Magnetic moments of EuFe4Ge2 (P42/mnm)

The starting structure is that of LuFe4Ge2 (P42/mnm), with Lu replaced by Eu.

Method
VASP relaxed the atoms and the lattice in PBE+U, with PBE PAW potentials (Fe_pv, Ge_d, Eu), a 520 eV cutoff, Gaussian smearing of 0.1 eV, U = 6 eV on Eu f and 4×4×7 k-points along the computed cell's own vectors. The spins are collinear and spin–orbit coupling is left out, so no moment has an orbital part. An atom's moment is the part within a sphere round it, so the atoms' moments needn't add up to the cell's. In a test, such moments on V to Ni lay typically 0.2 to 0.4 μB from measured ordered moments. In a test, a search of spin orders like the one below ended with antiparallel spins for three in four known antiferromagnets, and with parallel ones for seven in eight ferromagnets.

Computing times, on virtual CPUs of a shared Intel Xeon server
Method | k-points | Work | Runs | Total CPU time
PBE+U (VASP) | 4×4×7 | 1 cell of 14 atoms, relaxed | 10 | 54 h
A total includes any relaxation, mostly from another method's geometry, and further runs for band edges, spin states, other properties or references, whose cells and meshes can differ.

A machine-learned potential finds that the relaxed structure, once disturbed, distorts and gains about 18 meV per atom or more. The atoms moved far, or the cell changed much in shape, as it relaxed. So its bonds may not be those of the starting structure. The PBE+U formation energy is against the pure elements, each relaxed by the same method, and has no fitted corrections. In a test on known compounds, such values lay typically 0.05 eV per atom from measured enthalpies, and over 0.18 in one case of ten. It doesn't show whether the crystal is stable against other compounds.

Results
Net spin moment of the 14-atom cell: PBE+U gives 3.71 μB
Formation energy: PBE+U gives −0.133 eV/atom
Volume: PBE+U gives 15.79 Å³ per atom

In PBE+U the state given has antiparallel spins that don't cancel, and no gap or one of under 0.1 eV. Its spins started with sizes of 3 μB on Fe and 7 μB on Eu. The crystal was first relaxed from a start with the spin of Eu opposed to those of the 3d metals, and two other patterns of signs were then tried at that geometry. The first state is the one given. The nearest other had parallel spins, with a net moment of 31.84 μB for this cell, and lay 33 meV per atom of Eu or Fe above it. An order that wasn't tried may lie lower. The relaxation kept the symmetry of the atoms and their starting spins. Any distortions of under 0.02 Å were then averaged out.

Structure
The crystal is tetragonal (P42/mnm). Its 14-atom cell in POSCAR format:
EuFe4Ge2
1.0
8.0134 0 0
0 8.0134 0
0 0 3.4435
Fe Ge Eu
8 4 2
Direct
0.1509 0.5674 0.5
0.8491 0.4326 0.5
0.3491 0.0674 0
0.6509 0.9326 0
0.5674 0.1509 0.5
0.4326 0.8491 0.5
0.0674 0.3491 0
0.9326 0.6509 0
0.724 0.724 0.5
0.276 0.276 0.5
0.776 0.224 0
0.224 0.776 0
0.5 0.5 0
0 0 0.5

Spin moments in μB, in the same order of atoms:
PBE+U: 2.36 2.36 2.36 2.36 2.36 2.36 2.36 2.36 −0.10 −0.10 −0.10 −0.10 −6.74 −6.74